Relaxed structures: Ag2In2PF

In Ag2In2PF at 10 GPa, every P atom was replaced by N, As or Sb. Each began in the structure of Ag2In2PF, and the atoms and the lattice relaxed at 10 GPa within its symmetry.

Ag2In2NF (P4mm), at 10 GPa, relaxed in LDA:
{"group": "P4mm", "cell": {"a": 4.04, "c": 5.287}, "sites": [["Ag", "1a", 0, 0, 0.54], ["Ag", "1b", 0.5, 0.5, 0.4759], ["F", "1a", 0, 0, 0.1311], ["In", "2c", 0, 0.5, 0.8895], ["N", "1b", 0.5, 0.5, 0.0769]]}

Ag2In2AsF (P4mm), at 10 GPa, relaxed in LDA:
{"group": "P4mm", "cell": {"a": 3.955, "c": 6.497}, "sites": [["Ag", "1a", 0, 0, 0.6748], ["Ag", "1b", 0.5, 0.5, 0.2998], ["As", "1b", 0.5, 0.5, 0.6709], ["F", "1a", 0, 0, 0.3385], ["In", "2c", 0, 0.5, 0.0094]]}

Ag2In2SbF (P4mm), at 10 GPa, relaxed in LDA:
{"group": "P4mm", "cell": {"a": 4.032, "c": 6.687}, "sites": [["Ag", "1a", 0, 0, 0.6856], ["Ag", "1b", 0.5, 0.5, 0.2801], ["F", "1a", 0, 0, 0.3574], ["In", "2c", 0, 0.5, 0.0104], ["Sb", "1b", 0.5, 0.5, 0.6592]]}
